Computed properties of Yb2PdPtSb2 (Pmn21)

Yb2PdPtSb2 was modelled from YbPtSb (F-43m) by making a 2 + 2 superlattice of Pt and Pd (110) planes.

Method
Structure relaxed by r2SCAN in our DFT code. Relaxed separately: the hybrid HSE06 (our DFT code), PBEsol (our DFT code) and the machine-learned potential SevenNet-l3i5.

Computing times, on virtual CPUs of a shared AMD EPYC server
Method | k-points | One run
r2SCAN (our DFT code) | 7×5×4 | 3.9 min on 4 CPUs
PBEsol (our DFT code) | 7×5×4 | 3.9 min on 2 CPUs
MGGAC (VASP) | 7×5×4 | not given
HSE06 (our DFT code) | 7×5×4 | 5.3 min on 16 CPUs
SevenNet-l3i5 | n/a | under 1 s on 1 CPU
One run is the wall time to compute the 12-atom cell from scratch, at fixed geometry with those k-points, plus any analysis of its bands, orbitals and charges, which differs between methods.

HSE06 tends to make a metal's bands too wide and its moments too large, so a GGA is often nearer to measurement. The density of states is a broadened average over interpolated bands, and can be 20% or more from the value at the Fermi level itself. The k-mesh alone can make changes of about 3% in the density of states, so its trend here is hardly resolved.

Structure
Orthorhombic, Pmn21 (No. 31), with a = 4.646 Å, b = 9.292 Å, c = 6.575 Å
Sb 2a (0, 0.874, 0.499), 2a (0, 0.376, 0.501)
Yb 2a (0, 0.876, 0.000), 2a (0, 0.373, 0.000)
Pd 2a (0, 0.125, 0.253)
Pt 2a (0, 0.624, 0.247)

Properties
Property | r2SCAN | HSE06 | PBEsol | SevenNet-l3i5
Formation energy (eV/atom) | −1.068 | −0.946 | −0.941 | −0.936
Volume per atom (Å³) | 23.65 | 24.30 | 23.06 | 24.25
Bulk modulus (GPa) | 89 | n/a | 91 | 74
Density of states within 0.4 eV of E_F (states/eV per atom) | 5.45 | 1.14 | 5.44 | n/a
Shear modulus (GPa) | 37 | n/a | 37 | 26
Debye temperature from elasticity (K) | 218 | n/a | 218 | 184

It has no band gap in r2SCAN, and the states at the Fermi level are mainly Yb f. It has none in HSE06 either.

Stability
At 0 K, PBEsol finds no imaginary vibration at the zone centre.